Relaxed structures: CeMnSi

In CeMnSi, one Si atom in 8 was replaced by Ga, Ge or In. All runs used one cell of 24 atoms, in which the atoms and the lattice relaxed.

CeMnSi (P4/nmm), relaxed in r2SCAN (our DFT code):
{"group": "P4/nmm", "origin": 2, "cell": {"a": 4.15, "c": 6.435}, "sites": [["Ce", "2c", 0.25, 0.25, 0.2996], ["Mn", "2a", 0.25, 0.75, 0], ["Si", "2c", 0.25, 0.25, 0.823]]}

CeMnSi (P4/nmm), relaxed in TM (VASP):
{"group": "P4/nmm", "origin": 2, "cell": {"a": 4.11, "c": 6.384}, "sites": [["Ce", "2c", 0.25, 0.25, 0.306], ["Mn", "2a", 0.25, 0.75, 0], ["Si", "2c", 0.25, 0.25, 0.8195]]}

Ga substituting for Si in CeMnSi (P4/nmm), 1 in 8, relaxed in r2SCAN (our DFT code):
{"group": "I4mm", "cell": {"a": 8.35, "c": 12.812}, "sites": [["Ce", "2a", 0, 0, 0.148], ["Ce", "2a", 0, 0, 0.6473], ["Ce", "4b", 0, 0.5, 0.1498], ["Ce", "8c", 0.2474, 0.2474, 0.8513], ["Ga", "2a", 0, 0, 0.4039], ["Mn", "8d", 0, 0.2492, 0.9996], ["Mn", "8d", 0, 0.2544, 0.5021], ["Si", "2a", 0, 0, 0.9105], ["Si", "4b", 0, 0.5, 0.4117], ["Si", "8c", 0.2494, 0.2494, 0.0888]]}

Ga substituting for Si in CeMnSi (P4/nmm), 1 in 8, relaxed in PBEsol (our DFT code):
{"group": "I4mm", "cell": {"a": 8.239, "c": 12.733}, "sites": [["Ce", "2a", 0, 0, 0.1499], ["Ce", "2a", 0, 0, 0.6503], ["Ce", "4b", 0, 0.5, 0.1523], ["Ce", "8c", 0.2475, 0.2475, 0.8488], ["Ga", "2a", 0, 0, 0.4021], ["Mn", "8d", 0, 0.2494, 0.9996], ["Mn", "8d", 0, 0.2541, 0.5021], ["Si", "2a", 0, 0, 0.9086], ["Si", "4b", 0, 0.5, 0.4095], ["Si", "8c", 0.2494, 0.2494, 0.091]]}

Ge substituting for Si in CeMnSi (P4/nmm), 1 in 8, relaxed in r2SCAN (our DFT code):
{"group": "I4mm", "cell": {"a": 8.322, "c": 12.867}, "sites": [["Ce", "2a", 0, 0, 0.1487], ["Ce", "2a", 0, 0, 0.6481], ["Ce", "4b", 0, 0.5, 0.1502], ["Ce", "8c", 0.2474, 0.2474, 0.8508], ["Ge", "2a", 0, 0, 0.4039], ["Mn", "8d", 0, 0.2498, 0.0002], ["Mn", "8d", 0, 0.2521, 0.501], ["Si", "2a", 0, 0, 0.9117], ["Si", "4b", 0, 0.5, 0.4121], ["Si", "8c", 0.25, 0.25, 0.0888]]}

Ge substituting for Si in CeMnSi (P4/nmm), 1 in 8, relaxed in PBEsol (our DFT code):
{"group": "I4mm", "cell": {"a": 8.211, "c": 12.786}, "sites": [["Ce", "2a", 0, 0, 0.1509], ["Ce", "2a", 0, 0, 0.6509], ["Ce", "4b", 0, 0.5, 0.1529], ["Ce", "8c", 0.2475, 0.2475, 0.8481], ["Ge", "2a", 0, 0, 0.4023], ["Mn", "8d", 0, 0.25, 0], ["Mn", "8d", 0, 0.2519, 0.5011], ["Si", "2a", 0, 0, 0.9097], ["Si", "4b", 0, 0.5, 0.4098], ["Si", "8c", 0.2498, 0.2498, 0.091]]}
